Relaxed structures: CsPb2F5

A uniaxial stress strained CsPb2F5 along [100]. Positive strain is tensile. Indices refer to the conventional cell of the ordered crystal (I4/mmm). The atoms and the rest of the lattice relaxed, so that the only stress is the imposed one.

CsPb2F5 (I4/mmm), relaxed in r2SCAN+rVV10+SOC (our DFT code):
{"group": "I4/mmm", "cell": {"a": 4.695, "c": 13.456}, "sites": [["Cs", "2a", 0, 0, 0], ["F", "2b", 0, 0, 0.5], ["F", "8g", 0, 0.5, 0.1398], ["Pb", "4e", 0, 0, 0.3282]]}

CsPb2F5 (I4/mmm), relaxed in WC (SIESTA):
{"group": "I4/mmm", "cell": {"a": 4.723, "c": 13.628}, "sites": [["Cs", "2a", 0, 0, 0], ["F", "2b", 0, 0, 0.5], ["F", "8g", 0, 0.5, 0.1412], ["Pb", "4e", 0, 0, 0.3282]]}

CsPb2F5 (I4/mmm), -1.6% uniaxial strain along [100], relaxed in r2SCAN (our DFT code):
{"group": "Immm", "cell": {"a": 4.655, "b": 4.764, "c": 13.87}, "sites": [["Cs", "2a", 0, 0, 0], ["F", "2c", 0, 0, 0.5], ["F", "4j", 0, 0.5, 0.1354], ["F", "4j", 0, 0.5, 0.3577], ["Pb", "4i", 0, 0, 0.3323]]}

CsPb2F5 (I4/mmm), -1.6% uniaxial strain along [100], relaxed in PBEsol (our DFT code):
{"group": "Immm", "cell": {"a": 4.639, "b": 4.747, "c": 13.961}, "sites": [["Cs", "2a", 0, 0, 0], ["F", "2c", 0, 0, 0.5], ["F", "4j", 0, 0.5, 0.1347], ["F", "4j", 0, 0.5, 0.358], ["Pb", "4i", 0, 0, 0.3338]]}

CsPb2F5 (I4/mmm), -1.6% uniaxial strain along [100], relaxed in r2SCAN+rVV10+SOC (our DFT code):
{"group": "Immm", "cell": {"a": 4.62, "b": 4.731, "c": 13.488}, "sites": [["Cs", "2a", 0, 0, 0], ["F", "2c", 0, 0, 0.5], ["F", "4j", 0, 0.5, 0.1361], ["F", "4j", 0, 0.5, 0.3569], ["Pb", "4i", 0, 0, 0.3281]]}

CsPb2F5 (I4/mmm), -1.6% uniaxial strain along [100], relaxed in WC (SIESTA):
{"group": "Immm", "cell": {"a": 4.647, "b": 4.762, "c": 13.633}, "sites": [["Cs", "2a", 0, 0, 0], ["F", "2c", 0, 0, 0.5], ["F", "4j", 0, 0.5, 0.1368], ["F", "4j", 0, 0.5, 0.3544], ["Pb", "4i", 0, 0, 0.3277]]}

CsPb2F5 (I4/mmm), -0.8% uniaxial strain along [100], relaxed in r2SCAN (our DFT code):
{"group": "Immm", "cell": {"a": 4.693, "b": 4.747, "c": 13.859}, "sites": [["Cs", "2a", 0, 0, 0], ["F", "2c", 0, 0, 0.5], ["F", "4j", 0, 0.5, 0.1372], ["F", "4j", 0, 0.5, 0.3593], ["Pb", "4i", 0, 0, 0.3324]]}

CsPb2F5 (I4/mmm), -0.8% uniaxial strain along [100], relaxed in PBEsol (our DFT code):
{"group": "Immm", "cell": {"a": 4.676, "b": 4.73, "c": 13.955}, "sites": [["Cs", "2a", 0, 0, 0], ["F", "2c", 0, 0, 0.5], ["F", "4j", 0, 0.5, 0.1366], ["F", "4j", 0, 0.5, 0.3598], ["Pb", "4i", 0, 0, 0.334]]}

CsPb2F5 (I4/mmm), -0.8% uniaxial strain along [100], relaxed in r2SCAN+rVV10+SOC (our DFT code):
{"group": "Immm", "cell": {"a": 4.657, "b": 4.713, "c": 13.47}, "sites": [["Cs", "2a", 0, 0, 0], ["F", "2c", 0, 0, 0.5], ["F", "4j", 0, 0.5, 0.138], ["F", "4j", 0, 0.5, 0.3585], ["Pb", "4i", 0, 0, 0.3281]]}

CsPb2F5 (I4/mmm), -0.8% uniaxial strain along [100], relaxed in WC (SIESTA):
{"group": "Immm", "cell": {"a": 4.685, "b": 4.743, "c": 13.633}, "sites": [["Cs", "2a", 0, 0, 0], ["F", "2c", 0, 0, 0.5], ["F", "4j", 0, 0.5, 0.139], ["F", "4j", 0, 0.5, 0.3567], ["Pb", "4i", 0, 0, 0.328]]}

CsPb2F5 (I4/mmm), +0.8% uniaxial strain along [100], relaxed in r2SCAN (our DFT code):
{"group": "Immm", "cell": {"a": 4.714, "b": 4.768, "c": 13.829}, "sites": [["Cs", "2a", 0, 0, 0], ["F", "2c", 0, 0, 0.5], ["F", "4j", 0, 0.5, 0.1376], ["F", "4j", 0, 0.5, 0.3592], ["Pb", "4i", 0, 0, 0.3325]]}

CsPb2F5 (I4/mmm), +0.8% uniaxial strain along [100], relaxed in PBEsol (our DFT code):
{"group": "Immm", "cell": {"a": 4.698, "b": 4.752, "c": 13.932}, "sites": [["Cs", "2a", 0, 0, 0], ["F", "2c", 0, 0, 0.5], ["F", "4j", 0, 0.5, 0.1369], ["F", "4j", 0, 0.5, 0.3596], ["Pb", "4i", 0, 0, 0.3342]]}

CsPb2F5 (I4/mmm), +0.8% uniaxial strain along [100], relaxed in r2SCAN+rVV10+SOC (our DFT code):
{"group": "Immm", "cell": {"a": 4.677, "b": 4.733, "c": 13.441}, "sites": [["Cs", "2a", 0, 0, 0], ["F", "2c", 0, 0, 0.5], ["F", "4j", 0, 0.5, 0.1383], ["F", "4j", 0, 0.5, 0.3584], ["Pb", "4i", 0, 0, 0.3283]]}

CsPb2F5 (I4/mmm), +0.8% uniaxial strain along [100], relaxed in WC (SIESTA):
{"group": "Immm", "cell": {"a": 4.704, "b": 4.761, "c": 13.628}, "sites": [["Cs", "2a", 0, 0, 0], ["F", "2c", 0, 0, 0.5], ["F", "4j", 0, 0.5, 0.1392], ["F", "4j", 0, 0.5, 0.3566], ["Pb", "4i", 0, 0, 0.3283]]}

CsPb2F5 (I4/mmm), +1.6% uniaxial strain along [100], relaxed in r2SCAN (our DFT code):
{"group": "Immm", "cell": {"a": 4.698, "b": 4.806, "c": 13.809}, "sites": [["Cs", "2a", 0, 0, 0], ["F", "2c", 0, 0, 0.5], ["F", "4j", 0, 0.5, 0.1362], ["F", "4j", 0, 0.5, 0.3574], ["Pb", "4i", 0, 0, 0.3325]]}

CsPb2F5 (I4/mmm), +1.6% uniaxial strain along [100], relaxed in PBEsol (our DFT code):
{"group": "Immm", "cell": {"a": 4.682, "b": 4.789, "c": 13.916}, "sites": [["Cs", "2a", 0, 0, 0], ["F", "2c", 0, 0, 0.5], ["F", "4j", 0, 0.5, 0.1355], ["F", "4j", 0, 0.5, 0.3578], ["Pb", "4i", 0, 0, 0.3343]]}

CsPb2F5 (I4/mmm), +1.6% uniaxial strain along [100], relaxed in r2SCAN+rVV10+SOC (our DFT code):
{"group": "Immm", "cell": {"a": 4.66, "b": 4.77, "c": 13.425}, "sites": [["Cs", "2a", 0, 0, 0], ["F", "2c", 0, 0, 0.5], ["F", "4j", 0, 0.5, 0.1368], ["F", "4j", 0, 0.5, 0.3567], ["Pb", "4i", 0, 0, 0.3283]]}

CsPb2F5 (I4/mmm), +1.6% uniaxial strain along [100], relaxed in WC (SIESTA):
{"group": "Immm", "cell": {"a": 4.687, "b": 4.799, "c": 13.602}, "sites": [["Cs", "2a", 0, 0, 0], ["F", "2c", 0, 0, 0.5], ["F", "4j", 0, 0.5, 0.1376], ["F", "4j", 0, 0.5, 0.3545], ["Pb", "4i", 0, 0, 0.3281]]}

CsPb2F5 (I4/mmm), +1.6% uniaxial strain along [100], other dimensions held, relaxed in r2SCAN (our DFT code):
{"group": "Immm", "cell": {"a": 4.73, "b": 4.806, "c": 13.843}, "sites": [["Cs", "2a", 0, 0, 0], ["F", "2c", 0, 0, 0.5], ["F", "4j", 0, 0.5, 0.1371], ["F", "4j", 0, 0.5, 0.3586], ["Pb", "4i", 0, 0, 0.3332]]}

CsPb2F5 (I4/mmm), +1.6% uniaxial strain along [100], other dimensions held, relaxed in PBEsol (our DFT code):
{"group": "Immm", "cell": {"a": 4.714, "b": 4.789, "c": 13.944}, "sites": [["Cs", "2a", 0, 0, 0], ["F", "2c", 0, 0, 0.5], ["F", "4j", 0, 0.5, 0.1365], ["F", "4j", 0, 0.5, 0.3589], ["Pb", "4i", 0, 0, 0.3349]]}

CsPb2F5 (I4/mmm), +1.6% uniaxial strain along [100], other dimensions held, relaxed in r2SCAN+rVV10+SOC (our DFT code):
{"group": "Immm", "cell": {"a": 4.695, "b": 4.77, "c": 13.456}, "sites": [["Cs", "2a", 0, 0, 0], ["F", "2c", 0, 0, 0.5], ["F", "4j", 0, 0.5, 0.1378], ["F", "4j", 0, 0.5, 0.3578], ["Pb", "4i", 0, 0, 0.3289]]}

CsPb2F5 (I4/mmm), +1.6% uniaxial strain along [100], other dimensions held, relaxed in WC (SIESTA):
{"group": "Immm", "cell": {"a": 4.723, "b": 4.799, "c": 13.64}, "sites": [["Cs", "2a", 0, 0, 0], ["F", "2c", 0, 0, 0.5], ["F", "4j", 0, 0.5, 0.1389], ["F", "4j", 0, 0.5, 0.3559], ["Pb", "4i", 0, 0, 0.329]]}
